Relaxed structures: TiRu6Al5

In TiRu6Al5, one Al atom in 15 (site 1 of 3) was replaced by Cd or In. All runs used one cell of 36 atoms, in which the atoms and the lattice relaxed.

TiRu6Al5 (C2/m), relaxed in r2SCAN:
{"group": "C2/m", "cell": {"a": 4.242, "b": 12.695, "c": 5.998, "beta": 90.03}, "sites": [["Al", "2c", 0, 0, 0.5], ["Al", "4g", 0, 0.3345, 0], ["Al", "4h", 0, 0.3337, 0.5], ["Ru", "4i", 0.0001, 0.5, 0.2542], ["Ru", "8j", 0.0001, 0.1681, 0.7489], ["Ti", "2a", 0, 0, 0]]}

TiRu6Al5 (C2/m), relaxed in PBEsol:
{"group": "C2/m", "cell": {"a": 4.23, "b": 12.661, "c": 5.978, "beta": 90.03}, "sites": [["Al", "2c", 0, 0, 0.5], ["Al", "4g", 0, 0.3346, 0], ["Al", "4h", 0, 0.3336, 0.5], ["Ru", "4i", 0.0002, 0.5, 0.254], ["Ru", "8j", 0.0001, 0.168, 0.749], ["Ti", "2a", 0, 0, 0]]}

TiRu6Al5 (C2/m), relaxed in HSE06:
{"group": "C2/m", "cell": {"a": 4.225, "b": 12.63, "c": 5.987, "beta": 90.01}, "sites": [["Al", "2c", 0, 0, 0.5], ["Al", "4g", 0, 0.3356, 0], ["Al", "4h", 0, 0.334, 0.5], ["Ru", "4i", 0.0002, 0.5, 0.7455], ["Ru", "8j", 0.0002, 0.1684, 0.2503], ["Ti", "2a", 0, 0, 0]]}

Cd substituting for Al (site 1 of 3) in TiRu6Al5 (C2/m), 1 in 15, relaxed in r2SCAN:
{"group": "C2/m", "cell": {"a": 12.768, "b": 12.751, "c": 7.371, "beta": 125.14}, "sites": [["Al", "4g", 0, 0.1659, 0], ["Al", "4h", 0, 0.3356, 0.5], ["Al", "4i", 0.165, 0.5, 0.8291], ["Al", "8j", 0.1668, 0.336, 0.3309], ["Al", "8j", 0.1679, 0.1672, 0.8365], ["Cd", "2c", 0, 0, 0.5], ["Ru", "4i", 0.0823, 0.5, 0.4176], ["Ru", "4i", 0.0885, 0, 0.9266], ["Ru", "4i", 0.246, 0.5, 0.2387], ["Ru", "8j", 0.083, 0.332, 0.9148], ["Ru", "8j", 0.0841, 0.1728, 0.4162], ["Ru", "8j", 0.2496, 0.3319, 0.7479], ["Ti", "2b", 0, 0.5, 0], ["Ti", "4i", 0.1671, 0, 0.3344]]}

Cd substituting for Al (site 1 of 3) in TiRu6Al5 (C2/m), 1 in 15, relaxed in PBEsol:
{"group": "C2/m", "cell": {"a": 12.723, "b": 12.714, "c": 7.347, "beta": 125.12}, "sites": [["Al", "4g", 0, 0.1657, 0], ["Al", "4h", 0, 0.3355, 0.5], ["Al", "4i", 0.1652, 0.5, 0.8292], ["Al", "8j", 0.1667, 0.3362, 0.331], ["Al", "8j", 0.1674, 0.1669, 0.8356], ["Cd", "2c", 0, 0, 0.5], ["Ru", "4i", 0.0824, 0.5, 0.4175], ["Ru", "4i", 0.0882, 0, 0.9265], ["Ru", "4i", 0.2459, 0.5, 0.2388], ["Ru", "8j", 0.0831, 0.3321, 0.915], ["Ru", "8j", 0.0842, 0.1727, 0.4161], ["Ru", "8j", 0.2497, 0.332, 0.7481], ["Ti", "2b", 0, 0.5, 0], ["Ti", "4i", 0.1669, 0, 0.3352]]}

Cd substituting for Al (site 1 of 3) in TiRu6Al5 (C2/m), 1 in 15, relaxed in HSE06:
{"group": "C2/m", "cell": {"a": 12.739, "b": 12.675, "c": 7.355, "beta": 125.2}, "sites": [["Al", "4g", 0, 0.165, 0], ["Al", "4h", 0, 0.3357, 0.5], ["Al", "4i", 0.1651, 0.5, 0.8297], ["Al", "8j", 0.1668, 0.3371, 0.3302], ["Al", "8j", 0.1684, 0.1667, 0.8375], ["Cd", "2c", 0, 0, 0.5], ["Ru", "4i", 0.0821, 0.5, 0.4176], ["Ru", "4i", 0.0888, 0, 0.9272], ["Ru", "4i", 0.2459, 0.5, 0.2385], ["Ru", "8j", 0.0823, 0.3314, 0.9142], ["Ru", "8j", 0.0844, 0.1729, 0.4161], ["Ru", "8j", 0.2496, 0.3315, 0.7469], ["Ti", "2b", 0, 0.5, 0], ["Ti", "4i", 0.1677, 0, 0.3328]]}

In substituting for Al (site 1 of 3) in TiRu6Al5 (C2/m), 1 in 15, relaxed in r2SCAN:
{"group": "C2/m", "cell": {"a": 12.781, "b": 12.75, "c": 7.377, "beta": 125.18}, "sites": [["Al", "4g", 0, 0.1659, 0], ["Al", "4h", 0, 0.3351, 0.5], ["Al", "4i", 0.1654, 0.5, 0.8302], ["Al", "8j", 0.1666, 0.3357, 0.3314], ["Al", "8j", 0.1681, 0.1673, 0.8368], ["In", "2c", 0, 0, 0.5], ["Ru", "4i", 0.082, 0.5, 0.4176], ["Ru", "4i", 0.0878, 0, 0.9258], ["Ru", "4i", 0.2459, 0.5, 0.2401], ["Ru", "8j", 0.0831, 0.332, 0.9152], ["Ru", "8j", 0.0844, 0.1725, 0.4159], ["Ru", "8j", 0.2494, 0.3319, 0.7486], ["Ti", "2b", 0, 0.5, 0], ["Ti", "4i", 0.1681, 0, 0.3344]]}

In substituting for Al (site 1 of 3) in TiRu6Al5 (C2/m), 1 in 15, relaxed in PBEsol:
{"group": "C2/m", "cell": {"a": 12.735, "b": 12.716, "c": 7.352, "beta": 125.15}, "sites": [["Al", "4g", 0, 0.1658, 0], ["Al", "4h", 0, 0.3351, 0.5], ["Al", "4i", 0.1655, 0.5, 0.8301], ["Al", "8j", 0.1667, 0.3359, 0.3314], ["Al", "8j", 0.1679, 0.1673, 0.8363], ["In", "2c", 0, 0, 0.5], ["Ru", "4i", 0.0821, 0.5, 0.4175], ["Ru", "4i", 0.0876, 0, 0.9259], ["Ru", "4i", 0.2458, 0.5, 0.24], ["Ru", "8j", 0.0832, 0.3321, 0.9153], ["Ru", "8j", 0.0844, 0.1724, 0.4158], ["Ru", "8j", 0.2495, 0.332, 0.7485], ["Ti", "2b", 0, 0.5, 0], ["Ti", "4i", 0.168, 0, 0.3349]]}

In substituting for Al (site 1 of 3) in TiRu6Al5 (C2/m), 1 in 15, relaxed in HSE06:
{"group": "C2/m", "cell": {"a": 12.752, "b": 12.677, "c": 7.36, "beta": 125.25}, "sites": [["Al", "4g", 0, 0.1649, 0], ["Al", "4h", 0, 0.3351, 0.5], ["Al", "4i", 0.1656, 0, 0.0003], ["Al", "8j", 0.1665, 0.1633, 0.502], ["Al", "8j", 0.1683, 0.333, 0.9993], ["In", "2b", 0, 0.5, 0], ["Ru", "4i", 0.0818, 0, 0.2459], ["Ru", "4i", 0.0878, 0.5, 0.7501], ["Ru", "4i", 0.2462, 0, 0.752], ["Ru", "8j", 0.0826, 0.1684, 0.7503], ["Ru", "8j", 0.0848, 0.3274, 0.2538], ["Ru", "8j", 0.2496, 0.1684, 0.2511], ["Ti", "2c", 0, 0, 0.5], ["Ti", "4i", 0.1685, 0.5, 0.5036]]}
